Relaxed structures: Lu2Si3N4O3

Films of Lu2Si3N4O3 with (100) faces were cut to different thicknesses. Each has the bulk's composition, and bare surfaces. Indices refer to the conventional cell of the ordered crystal (P-421m). The in-plane lattice was held at the bulk's, and all atoms relaxed.

The (100) surface of Lu2Si3N4O3 (P-421m), 3.8 Å film, relaxed in PBE:
12
Lattice="7.5858 0 0 0 4.8889 0 0 0 15.6035" pbc="T T F"
O 4.507 3.436 6.665
N 6.369 1.144 6.864
N 1.304 4.239 6.991
Lu 2.267 2.394 7.117
Si 5.236 4.785 7.253
Si 0 0.24 7.802
O 3.793 0.779 7.802
Si 2.35 4.785 8.35
Lu 5.319 2.394 8.486
N 6.281 4.239 8.612
N 1.217 1.144 8.74
O 3.079 3.436 8.938

The (100) surface of Lu2Si3N4O3 (P-421m), 7.6 Å film, relaxed in PBE:
24
Lattice="7.5858 0 0 0 4.8889 0 0 0 19.3964" pbc="T T F"
N 0.869 4.152 6.521
O 4.531 3.343 6.713
Lu 2.125 2.621 6.896
Si 4.945 4.841 7.023
O 3.615 0.837 7.418
N 6.211 0.781 7.608
Si 0.158 4.844 7.855
N 1.27 1.162 8.55
O 2.783 3.574 8.836
Si 2.731 0.341 8.851
Lu 5.142 2.352 9.028
N 7.342 3.79 9.262
N 3.549 1.099 10.134
Lu 1.349 2.537 10.369
Si 6.524 4.548 10.545
O 6.576 1.315 10.56
N 5.063 3.727 10.846
Si 3.95 0.045 11.541
N 2.418 4.107 11.788
O 7.408 4.052 11.978
Si 1.152 0.048 12.374
Lu 5.918 2.267 12.501
O 0.738 1.546 12.683
N 4.662 0.737 12.875

The (100) surface of Lu2Si3N4O3 (P-421m), 11.4 Å film, relaxed in PBE:
36
Lattice="7.5858 0 0 0 4.8889 0 0 0 23.1893" pbc="T T F"
N 0.923 4.238 6.502
O 4.405 3.421 6.79
Lu 2.054 2.625 6.935
Si 4.879 0.019 7.067
N 6.169 0.94 7.434
O 3.588 0.896 7.617
Si 0.044 0.004 7.76
N 1.146 1.135 8.597
Si 2.6 0.312 8.912
O 2.675 3.549 8.929
N 7.004 3.799 9.041
Lu 5.103 2.369 9.12
N 3.312 1.041 10.278
Lu 1.325 2.432 10.434
Si 6.482 4.583 10.456
O 6.531 1.342 10.634
N 5.064 3.828 11.02
O 0 3.969 11.595
Si 3.793 4.871 11.595
N 2.522 3.828 12.169
O 1.055 1.342 12.556
Si 1.104 4.583 12.733
Lu 6.261 2.432 12.755
N 4.274 1.041 12.912
Lu 2.483 2.369 14.069
N 0.582 3.799 14.148
Si 4.986 0.312 14.278
O 4.911 3.549 14.26
N 6.44 1.135 14.593
Si 7.542 0.004 15.429
O 3.998 0.896 15.573
N 1.417 0.94 15.756
Si 2.706 0.019 16.123
Lu 5.531 2.625 16.254
O 3.181 3.421 16.399
N 6.663 4.238 16.687
